Crystal record: Sr2OBrI (C2/m)

The starting structure is a calculated one from the Alexandria database (agm004992233).

The geometry is from r2SCAN (our DFT code, 500 eV cutoff) under symmetry constraints. Single-point runs followed with the hybrid HSE06 (VASP). Values from PBEsol (our DFT code) follow a separate relaxation.

Computing times, on virtual CPUs of a shared AMD EPYC server
Method | k-points | One run
r2SCAN (our DFT code) | 6×6×3 | 1.7 min on 1 CPU
PBEsol (our DFT code) | 6×6×3 | 68 s on 1 CPU
MN15-L (VASP) | 6×6×3 | not given
r2SCAN+D4 (our DFT code) | 6×6×3 | 78 s on 1 CPU
Hartree-Fock (VASP) | 3×3×2 | not given
HSE06 (VASP) | 3×3×2 | not given
One run is the wall time to compute the 10-atom cell from scratch, at fixed geometry with those k-points, plus any analysis of its bands, orbitals and charges, which differs between methods.

Spin-orbit coupling is left out of the properties listed below, though the crystal holds I. The formation energy's elemental references include the Br2 molecule and the I2 molecule.

data_Sr2OBrI
_symmetry_space_group_name_H-M 'C2/m'
_symmetry_Int_Tables_number 12
_cell_length_a 15.826
_cell_length_b 4.41
_cell_length_c 9.655
_cell_angle_alpha 90
_cell_angle_beta 98.92
_cell_angle_gamma 90
loop_
_atom_site_label
_atom_site_fract_x
_atom_site_fract_y
_atom_site_fract_z
O1 0.3084 0 0.4336
Br1 0.0334 0 0.7126
Sr1 0.1596 0 0.4552
Sr2 0.3373 0 0.2114
I1 0.6748 0 0.1482

Band gap (eV): r2SCAN gives 4.07, HSE06 gives 4.77, PBEsol gives 3.49
Formation energy (eV/atom): r2SCAN gives −2.608, PBEsol gives −2.406
Volume per atom (Å³): r2SCAN gives 33.28, PBEsol gives 32.08
Mean static permittivity: r2SCAN gives 6.5, PBEsol gives 7.0
Bulk modulus (GPa): PBEsol gives 20
Harmonic-mean electron mass (m_e): r2SCAN gives 0.364, PBEsol gives 0.341

In r2SCAN the gap is nearly direct; the valence edge is mainly O p. Hartree-Fock typically makes a semiconductor's gap 5.9 eV too wide. Hartree-Fock in the program VASP disagrees on the band gap, giving 11.10 eV.

At 0 K, r2SCAN finds no imaginary vibration at the zone centre.